Crystal record: Al2Zr2O7 (Fd-3m)

Al2Zr2O7 was modelled from La2Zr2O7 (Fd-3m) by replacing La by Al.

HSE06: hybrid DFT (our DFT code), gave the structure
r2SCAN: meta-GGA DFT (our DFT code), relaxed for itself
MACE-MPA-0: machine-learned potential, relaxed for itself
PBEsol: plane-wave DFT (our DFT code), relaxed for itself

Computing times, on virtual CPUs of a shared AMD EPYC server
Method | k-points | One run
HSE06 (our DFT code) | 5×5×5 | 1.8 min on 6 CPUs
HSE06 (VASP) | 2×2×2 | not given
PBEsol (our DFT code) | 5×5×5 | 24 s on 1 CPU
r2SCAN (our DFT code) | 5×5×5 | 32 s on 1 CPU
r2SCAN (our DFT code, second run) | 5×5×5 | 20 s on 1 CPU
MACE-MPA-0 | n/a | under 1 s on 1 CPU
One run is the wall time to compute the 22-atom cell from scratch, at fixed geometry with those k-points, plus any analysis of its bands, orbitals and charges, which differs between methods. Semilocal runs correct the energies, forces and stresses of HSE06 (VASP) for a coarse k-mesh, and a single run's time leaves them out.

A machine-learned potential finds that this structure, once disturbed, distorts and gains at least 504 meV per atom. The density of states is a broadened average over interpolated bands, and can be 20% or more from the value at the Fermi level itself.

Cubic, Fd-3m (No. 227, origin choice 1), with a = 9.885 Å
O 8a (0, 0, 0), 48f (0, 0, 0.266)
Zr 16d (0.125, 0.125, 0.625)
Al 16c (0.125, 0.125, 0.125)

Property | Method and value
Band gap (eV) | HSE06 gives 1.09, r2SCAN gives 0.15, PBEsol gives 0.00
Formation energy (eV/atom) | HSE06 gives −2.603, r2SCAN gives −2.752, MACE-MPA-0 gives −2.617, PBEsol gives −2.609
Volume per atom (Å³) | HSE06 gives 10.98, r2SCAN gives 11.03, MACE-MPA-0 gives 11.36, PBEsol gives 10.92
Density of states within 0.4 eV of E_F (states/eV per atom) | PBEsol gives 0.25
Highest phonon at Γ (cm⁻¹) | MACE-MPA-0 gives 744, PBEsol gives 780

In HSE06 the gap is indirect; the valence edge is mainly O p.

At 0 K, PBEsol finds it unstable, with imaginary vibration at the zone centre (down to 280i cm⁻¹).